Crystal record: HfPtAl (P63/mmc)

This crystal was modelled from TiPtAl (P63/mmc) by replacing Ti by Hf.

We optimised the atoms and lattice with plane-wave r2SCAN in our DFT code, keeping the symmetry. For comparison we relaxed it with the hybrid HSE06 (our DFT code) and PBEsol (our DFT code).

Computing times, on virtual CPUs of a shared Intel Xeon server
Method | k-points | One run
r2SCAN (our DFT code) | 11×11×8 | 2.6 min on 1 CPU
r2SCAN (VASP) | 11×11×8 | not given
PBEsol (our DFT code) | 11×11×8 | 80 s on 1 CPU
MS0 (VASP) | 11×11×8 | not given
r2SCAN+SOC (our DFT code) | 11×11×8 | 4.2 min on 2 CPUs
HISS (our DFT code) | 9×9×7 | 3 min on 8 CPUs
HSE06 (our DFT code) | 9×9×7 | 97 s on 8 CPUs
RPA@r2SCAN (VASP) | n/a | not given
One run is the wall time to compute the 6-atom cell from scratch, at fixed geometry with those k-points, plus any analysis of its bands, orbitals and charges, which differs between methods. The RPA's time for a cell covers about twenty starts of its program, on the primitive cell and several k-meshes, which count as one run.

A machine-learned potential finds that this structure, once disturbed, distorts and gains at least 64 meV per atom. HSE06 tends to make a metal's bands too wide and its moments too large, so a GGA is often nearer to measurement. The density of states is a broadened average over interpolated bands, and can be 20% or more from the value at the Fermi level itself.

data_HfPtAl
_symmetry_space_group_name_H-M 'P63/mmc'
_symmetry_Int_Tables_number 194
_cell_length_a 4.411
_cell_length_b 4.411
_cell_length_c 6.078
_cell_angle_alpha 90
_cell_angle_beta 90
_cell_angle_gamma 120
loop_
_atom_site_label
_atom_site_fract_x
_atom_site_fract_y
_atom_site_fract_z
Al1 0.6667 0.3333 0.25
Hf1 0 0 0
Pt1 0.3333 0.6667 0.25

Formation energy (eV/atom): r2SCAN gives −0.991, HSE06 gives −1.052, PBEsol gives −0.933
Volume per atom (Å³): r2SCAN gives 17.07, HSE06 gives 17.26, PBEsol gives 16.64
Bulk modulus (GPa): PBEsol gives 168
Density of states at E_F (states/eV per atom): r2SCAN gives 0.74, HSE06 gives 0.63, PBEsol gives 0.59
Shear modulus (GPa): PBEsol gives 59
Debye temperature from elasticity (K): PBEsol gives 277

It has no band gap in r2SCAN. It has none in HISS or HSE06 either. The machine-learned potential SevenNet-0 disagrees on the shear modulus, giving 31 GPa.

A sample of this composition has been made, with a cell that fits P-62c (Verbovytsky et al., 2008).

At 0 K, r2SCAN finds it unstable, with imaginary vibration at the zone centre (down to 50i cm⁻¹), though PBEsol finds no imaginary vibration at the zone centre. The RPA's numerical error is about 5 meV per atom in a crystal with a clear gap and 15 in one without, or at times three times that, so it doesn't resolve smaller differences. In RPA@r2SCAN (VASP), at the r2SCAN geometry, this crystal's formation energy from the elements is −0.931 eV/atom.